Relaxed structures: Ag2HgSe2

One point defect at a time was put into Ag2HgSe2: Se vacancy; Hg interstitial; F interstitial. The perfect cell has 35 atoms. Its lattice was held, and the atoms relaxed.

Ag2HgSe2 (C2/m), relaxed in r2SCAN:
{"group": "C2/m", "cell": {"a": 6.471, "b": 6.001, "c": 6.735, "beta": 97.94}, "sites": [["Ag", "4e", 0.25, 0.25, 0], ["Hg", "2c", 0, 0, 0.5], ["Se", "4i", 0.1583, 0.5, 0.2769]]}

Ag2HgSe2 (C2/m), relaxed in PBEsol:
{"group": "C2/m", "cell": {"a": 6.198, "b": 5.881, "c": 6.658, "beta": 96.93}, "sites": [["Ag", "4e", 0.25, 0.25, 0], ["Hg", "2c", 0, 0, 0.5], ["Se", "4i", 0.1442, 0.5, 0.2774]]}

Ag2HgSe2 (C2/m), relaxed in r2SCAN+D3(BJ):
{"group": "C2/m", "cell": {"a": 6.254, "b": 5.91, "c": 6.706, "beta": 96.66}, "sites": [["Ag", "4e", 0.25, 0.25, 0], ["Hg", "2c", 0, 0, 0.5], ["Se", "4i", 0.1493, 0.5, 0.2801]]}

A neutral Se vacancy in Ag2HgSe2 (C2/m), 35-atom cell, relaxed in r2SCAN:
34
Lattice="-3.2353 9.0008 -0.0233 -7.4484 0 6.6175 5.4928 6.0005 6.7106" pbc="T T T"
Ag -1.659 4.48 0.04
Se 0.728 2.978 1.882
Se -2.539 5.983 1.868
Se -5.424 9.016 2.081
Hg -3.678 2.885 3.196
Hg -0.528 5.983 3.335
Hg 2.687 3.043 3.407
Hg -3.537 8.99 3.985
Se -1.744 3.016 4.791
Se -5.005 5.969 4.836
Se 1.496 6.105 4.784
Se -8.241 8.953 4.776
Ag -2.693 10.388 6.217
Ag -2.702 7.645 6.255
Ag -5.857 1.478 6.639
Ag 0.853 4.465 6.591
Ag -2.54 4.601 6.569
Ag -9.132 7.478 6.625
Ag -5.96 7.496 6.632
Ag 0.527 7.485 6.633
Ag -5.912 10.567 6.633
Ag -5.846 4.484 6.684
Ag 0.425 10.487 6.671
Ag 3.956 7.482 6.87
Ag 0.716 13.516 6.873
Se -3.354 6.193 8.319
Se -3.288 11.867 8.269
Se -0.275 8.926 8.518
Se -6.731 9.05 8.488
Hg -1.425 6.073 9.903
Hg -1.37 11.966 9.867
Hg -4.739 8.997 10.005
Se -2.771 8.961 11.543
Se -6.051 12.014 11.547

A neutral Se vacancy in Ag2HgSe2 (C2/m), 35-atom cell, relaxed in PBEsol:
34
Lattice="-3.0985 8.8218 -0.043 -7.0923 0 6.5113 5.3017 5.8812 6.6834" pbc="T T T"
Se -2.523 5.86 1.836
Se 0.604 2.916 1.858
Se -5.266 8.828 2.062
Hg -3.458 2.8 3.105
Hg -0.519 5.887 3.322
Hg 2.54 2.95 3.424
Hg -3.364 8.792 3.928
Se -1.526 2.983 4.719
Se 1.526 6.007 4.746
Se -7.774 8.761 4.688
Se -4.655 5.824 4.752
Ag -2.528 10.221 6.114
Ag -2.498 7.49 6.193
Ag -5.574 1.446 6.536
Ag 0.846 4.378 6.527
Ag -2.341 4.527 6.505
Ag -8.667 7.318 6.53
Ag -5.618 7.354 6.517
Ag -5.616 10.375 6.503
Ag -5.524 4.393 6.605
Ag 0.519 7.341 6.575
Ag 0.425 10.282 6.622
Ag 3.693 10.265 6.718
Ag 3.775 7.329 6.836
Ag 0.734 13.247 6.83
Se -3.237 6.073 8.23
Se -3.171 11.628 8.179
Se -6.46 8.881 8.339
Se -0.291 8.746 8.458
Hg -1.299 5.938 9.811
Hg -1.221 11.74 9.752
Hg -4.471 8.827 9.87
Se -2.513 8.773 11.432
Se -5.675 11.771 11.404

A neutral Hg interstitial in Ag2HgSe2 (C2/m), 35-atom cell, relaxed in r2SCAN:
36
Lattice="-3.2353 9.0008 -0.0233 -7.4484 0 6.6175 5.4928 6.0005 6.7106" pbc="T T T"
Se 0.842 2.998 1.739
Se -2.512 5.954 1.652
Hg -3.91 3.058 3.208
Hg -0.636 5.887 3.283
Hg -3.848 9.137 3.282
Se -1.885 3.046 4.698
Se -4.889 6.06 4.672
Se -8.093 8.948 4.693
Se -1.87 9.04 4.796
Se 1.292 5.822 4.853
Hg 1.762 9.08 5.695
Ag -5.695 4.501 6.519
Ag -8.762 4.572 6.476
Ag -9.001 7.495 6.538
Ag -5.875 7.48 6.527
Ag -5.924 10.522 6.533
Ag -5.716 1.467 6.557
Ag -2.565 4.534 6.623
Ag -2.828 7.495 6.578
Ag 0.621 4.288 6.706
Ag 4.137 7.63 6.668
Ag -2.892 10.418 6.67
Ag 0.531 13.787 6.69
Ag 0.048 7.106 6.778
Ag -0.014 10.997 6.798
Se -3.447 5.966 8.513
Se 2.919 6.311 8.491
Se -6.464 8.981 8.464
Se -0.442 9.03 8.451
Se -3.548 11.96 8.598
Hg -4.252 8.954 9.717
Hg -4.715 3.164 9.969
Hg -1.413 5.94 9.98
Hg -1.447 12.011 9.956
Se -2.289 9.006 11.374
Se -6.052 12.264 11.548

A neutral Hg interstitial in Ag2HgSe2 (C2/m), 35-atom cell, relaxed in PBEsol:
36
Lattice="-3.0985 8.8218 -0.043 -7.0923 0 6.5113 5.3017 5.8812 6.6834" pbc="T T T"
Se -2.481 5.836 1.672
Se 0.691 2.948 1.76
Hg -3.672 3.021 3.167
Hg -3.673 8.958 3.219
Hg -0.573 5.783 3.295
Hg 2.589 3.098 3.392
Se -1.632 3.008 4.649
Se -4.565 5.89 4.613
Se -7.668 8.776 4.619
Se -1.667 8.858 4.713
Se 1.411 5.71 4.817
Hg 1.605 8.918 5.516
Ag -8.403 4.497 6.37
Ag -5.634 7.32 6.389
Ag -5.716 10.368 6.397
Ag -5.545 1.446 6.452
Ag -5.361 4.387 6.479
Ag -8.592 7.37 6.48
Ag -2.688 7.35 6.468
Ag -2.794 10.194 6.54
Ag -2.217 4.499 6.591
Ag 3.881 7.509 6.603
Ag 0.87 4.156 6.702
Ag 0.755 13.515 6.683
Ag 0.112 6.885 6.761
Ag -0.011 10.833 6.776
Se -6.28 8.819 8.287
Se -3.345 5.855 8.395
Se 2.746 6.146 8.417
Se -0.397 8.829 8.375
Se -3.417 11.713 8.476
Hg -4.02 8.768 9.497
Hg -1.335 5.8 9.911
Hg -1.326 11.733 9.871
Se -2.107 8.854 11.249
Se -5.611 11.992 11.382

A neutral F interstitial in Ag2HgSe2 (C2/m), 35-atom cell, relaxed in r2SCAN:
36
Lattice="-3.2353 9.0008 -0.0233 -7.4484 0 6.6175 5.4928 6.0005 6.7106" pbc="T T T"
Se -2.532 5.99 1.689
Se 0.77 2.992 1.778
Hg -3.878 3.003 3.204
Hg -0.588 5.925 3.245
Hg -3.794 9.068 3.262
Se -1.887 2.985 4.739
Se -8.165 8.993 4.706
Se 1.368 5.882 4.782
Se -4.981 6.071 4.75
Se -1.798 9.052 4.77
F 1.995 9.024 5.886
Ag -5.91 4.532 6.537
Ag -9.002 7.485 6.539
Ag -5.825 1.478 6.568
Ag -2.695 4.494 6.588
Ag 0.414 7.426 6.603
Ag -2.609 7.515 6.606
Ag 3.93 7.539 6.605
Ag -5.876 10.504 6.626
Ag -2.64 10.541 6.63
Ag 0.461 10.69 6.635
Ag 0.49 4.503 6.672
Ag -5.791 7.526 6.657
Ag 0.543 13.613 6.657
Se -3.466 6.01 8.447
Se -0.389 9.057 8.419
Se 2.944 6.133 8.487
Se -6.614 9.008 8.528
Se -3.528 12.001 8.498
Hg -4.713 3.122 9.928
Hg -1.466 5.99 9.962
Hg -1.494 12.043 9.958
Hg -4.621 8.999 10.065
Se -2.476 8.986 11.391
Se -5.982 12.201 11.431
Ag -3.535 10.525 13.154

A neutral F interstitial in Ag2HgSe2 (C2/m), 35-atom cell, relaxed in PBEsol:
36
Lattice="-3.0985 8.8218 -0.043 -7.0923 0 6.5113 5.3017 5.8812 6.6834" pbc="T T T"
Se -2.493 5.861 1.676
Se 0.692 2.935 1.784
Hg -3.686 2.953 3.134
Hg -0.536 5.792 3.232
Hg -3.618 8.914 3.218
Se -7.699 8.808 4.624
Se -1.687 2.948 4.672
Se -4.644 5.934 4.659
Se -1.613 8.866 4.716
Se 1.44 5.728 4.758
F 1.85 8.859 5.691
Ag -5.591 4.435 6.446
Ag -5.542 1.458 6.467
Ag -2.517 4.41 6.526
Ag -8.578 7.355 6.46
Ag -5.519 7.368 6.525
Ag -2.492 7.361 6.524
Ag -5.594 10.299 6.495
Ag 0.554 4.375 6.64
Ag 0.425 7.221 6.559
Ag 3.791 7.416 6.581
Ag -2.529 10.303 6.557
Ag 0.442 10.526 6.594
Ag 0.593 13.373 6.643
Se -0.398 8.863 8.32
Se -3.353 5.887 8.363
Se 2.778 6.053 8.445
Se -6.351 8.829 8.38
Se -3.423 11.742 8.415
Hg -4.434 3.059 9.84
Hg -1.345 5.854 9.88
Hg -4.332 8.805 9.887
Hg -1.369 11.779 9.858
Se -2.221 8.815 11.286
Se -5.551 11.993 11.322
Ag -3.315 10.341 12.999

A neutral F interstitial in Ag2HgSe2 (C2/m), 35-atom cell, relaxed in r2SCAN+D3(BJ):
36
Lattice="-3.1267 8.8646 -0.0514 -7.1405 0 6.5446 5.3665 5.9097 6.7502" pbc="T T T"
Se -2.489 5.903 1.706
Se 0.714 2.947 1.817
Hg -3.702 2.968 3.158
Hg -0.528 5.844 3.246
Hg -3.631 8.932 3.219
Se -7.792 8.855 4.621
Se -1.716 2.951 4.698
Se -4.712 5.973 4.679
Se -1.637 8.905 4.728
Se 1.44 5.778 4.768
F 1.921 8.895 5.819
Ag -5.584 1.462 6.511
Ag -5.64 4.461 6.49
Ag -8.655 7.39 6.477
Ag -2.533 4.428 6.568
Ag 0.449 7.266 6.616
Ag -5.558 7.408 6.584
Ag -2.495 7.399 6.566
Ag 3.837 7.438 6.632
Ag -5.63 10.348 6.553
Ag -2.532 10.359 6.589
Ag 0.465 10.564 6.644
Ag 0.576 4.407 6.669
Ag 0.616 13.424 6.665
Se -3.332 5.92 8.432
Se -0.343 8.909 8.418
Se 2.863 6.049 8.525
Se -6.369 8.874 8.469
Se -3.39 11.813 8.474
Hg -4.453 3.056 9.886
Hg -1.327 5.902 9.941
Hg -1.35 11.847 9.926
Hg -4.365 8.859 9.989
Se -2.24 8.862 11.351
Se -5.607 12.024 11.355
Ag -3.321 10.39 13.103
